Relaxed structures: Li2HPS4

A uniaxial stress strained Li2HPS4 along [100]. Positive strain is tensile. Indices refer to the conventional cell of the ordered crystal (P1). The atoms and the rest of the lattice relaxed, so that the only stress is the imposed one.

Li2HPS4 (P1), -1% uniaxial strain along [100], relaxed in HSE06 (VASP) (doubtful: two programs disagree under PBEsol):
8
Lattice="5.332 0.0189 -0.0095 -0.1869 -0.0112 -5.5039 -2.5128 5.1977 2.7164" pbc="T T T"
S 1.428 1.297 -4.197
Li -0.22 2.508 -2.809
S 3.709 1.294 -1.221
S 1.504 3.636 -1.214
H 0.761 4.245 -0.268
Li 0.042 0.049 -0.013
P 2.733 2.449 0.099
S -1.442 3.764 1.078

Li2HPS4 (P1), -1% uniaxial strain along [100], relaxed in PBEsol (VASP) (doubtful: two programs disagree under PBEsol):
8
Lattice="5.2615 -0.0148 -0.0045 -0.1895 -0.0217 -5.4925 -2.5086 5.0177 2.7196" pbc="T T T"
S 1.461 1.181 -4.126
Li -0.195 2.425 -2.814
S 3.646 1.18 -1.26
S 1.423 3.534 -1.181
H 0.526 3.967 -0.214
Li 0.062 0.073 -0.009
P 2.707 2.346 0.091
S -1.352 3.718 1.033

Li2HPS4 (P1), -1% uniaxial strain along [100], relaxed in r2SCAN (VASP) (doubtful: two programs disagree under PBEsol):
8
Lattice="5.3479 0.0244 -0.0062 -0.1909 -0.0087 -5.4897 -2.5129 5.1134 2.7054" pbc="T T T"
S 1.44 1.255 -4.172
Li -0.213 2.483 -2.789
S 3.712 1.244 -1.236
S 1.497 3.6 -1.219
H 0.766 4.216 -0.263
Li 0.041 0.049 -0.006
P 2.746 2.399 0.097
S -1.433 3.713 1.06

Li2HPS4 (P1), -2% uniaxial strain along [100], relaxed in HSE06 (VASP) (doubtful: two programs disagree under PBEsol):
8
Lattice="5.278 0.0139 -0.0162 -0.1777 -0.0147 -5.5171 -2.4962 5.2329 2.7298" pbc="T T T"
S 1.418 1.307 -4.209
Li -0.209 2.518 -2.811
S 3.675 1.309 -1.224
S 1.484 3.657 -1.217
H 0.723 4.252 -0.275
Li 0.045 0.047 -0.016
P 2.706 2.465 0.098
S -1.422 3.789 1.089

Li2HPS4 (P1), -2% uniaxial strain along [100], relaxed in PBEsol (VASP) (doubtful: two programs disagree under PBEsol):
8
Lattice="5.2083 -0.0218 -0.0102 -0.1814 -0.0246 -5.5065 -2.4944 5.0508 2.7327" pbc="T T T"
S 1.454 1.191 -4.141
Li -0.178 2.437 -2.82
S 3.615 1.198 -1.267
S 1.4 3.563 -1.173
H 0.464 3.943 -0.209
Li 0.065 0.071 -0.013
P 2.681 2.364 0.086
S -1.327 3.745 1.041

Li2HPS4 (P1), -2% uniaxial strain along [100], relaxed in r2SCAN (VASP) (doubtful: two programs disagree under PBEsol):
8
Lattice="5.2938 0.0211 -0.0132 -0.1814 -0.0155 -5.5038 -2.4948 5.1504 2.7226" pbc="T T T"
S 1.432 1.264 -4.181
Li -0.203 2.491 -2.794
S 3.68 1.261 -1.235
S 1.477 3.62 -1.221
H 0.724 4.219 -0.27
Li 0.051 0.044 -0.004
P 2.72 2.418 0.098
S -1.413 3.742 1.071

Li2HPS4 (P1), -3% uniaxial strain along [100], relaxed in HSE06 (VASP) (doubtful: two programs disagree under PBEsol):
8
Lattice="5.2241 0.0069 -0.0247 -0.1664 -0.0164 -5.5376 -2.4816 5.2625 2.7461" pbc="T T T"
S 1.412 1.316 -4.226
Li -0.207 2.524 -2.824
S 3.642 1.321 -1.228
S 1.463 3.671 -1.222
H 0.691 4.26 -0.283
Li 0.048 0.037 -0.015
P 2.679 2.479 0.096
S -1.402 3.816 1.099

Li2HPS4 (P1), -3% uniaxial strain along [100], relaxed in PBEsol (VASP) (doubtful: two programs disagree under PBEsol):
8
Lattice="5.1551 -0.0266 -0.0181 -0.1709 -0.0281 -5.5189 -2.4784 5.087 2.7462" pbc="T T T"
S 1.448 1.203 -4.154
Li -0.165 2.448 -2.825
S 3.583 1.214 -1.273
S 1.378 3.59 -1.172
H 0.423 3.944 -0.208
Li 0.068 0.065 -0.015
P 2.654 2.382 0.08
S -1.305 3.772 1.05

Li2HPS4 (P1), -3% uniaxial strain along [100], relaxed in r2SCAN (VASP) (doubtful: two programs disagree under PBEsol):
8
Lattice="5.2397 0.0094 -0.0258 -0.1657 -0.0145 -5.5267 -2.4869 5.1746 2.7397" pbc="T T T"
S 1.428 1.268 -4.208
Li -0.192 2.496 -2.817
S 3.647 1.275 -1.245
S 1.453 3.634 -1.222
H 0.691 4.228 -0.273
Li 0.04 0.018 -0.009
P 2.691 2.427 0.094
S -1.395 3.767 1.085

Li2HPS4 (P1), -3% uniaxial strain along [100], other dimensions held, relaxed in HSE06 (VASP) (doubtful: two programs disagree under PBEsol):
8
Lattice="5.2243 0.023 -0.0003 -0.1925 -0.0091 -5.4888 -2.4532 5.167 2.7029" pbc="T T T"
S 1.4 1.281 -4.169
Li -0.213 2.499 -2.8
S 3.642 1.279 -1.226
S 1.461 3.626 -1.21
H 0.707 4.23 -0.267
Li 0.047 0.041 -0.005
P 2.684 2.438 0.099
S -1.386 3.754 1.065

Li2HPS4 (P1), -3% uniaxial strain along [100], other dimensions held, relaxed in PBEsol (VASP) (doubtful: two programs disagree under PBEsol):
8
Lattice="5.1552 0 0 -0.1903 -0.0145 -5.4767 -2.4419 4.973 2.7027" pbc="T T T"
S 1.456 1.175 -4.118
Li -0.145 2.426 -2.806
S 3.598 1.188 -1.288
S 1.385 3.557 -1.157
H 0.408 3.87 -0.192
Li 0.063 0.073 -0.002
P 2.668 2.346 0.069
S -1.28 3.699 1.022

Li2HPS4 (P1), -3% uniaxial strain along [100], other dimensions held, relaxed in r2SCAN (VASP) (doubtful: two programs disagree under PBEsol):
8
Lattice="5.2399 0.0263 -0.0009 -0.1925 -0.0037 -5.4771 -2.4571 5.0822 2.6923" pbc="T T T"
S 1.418 1.244 -4.149
Li -0.204 2.476 -2.792
S 3.652 1.234 -1.242
S 1.453 3.588 -1.218
H 0.699 4.188 -0.266
Li 0.048 0.036 0.011
P 2.697 2.39 0.092
S -1.38 3.709 1.048
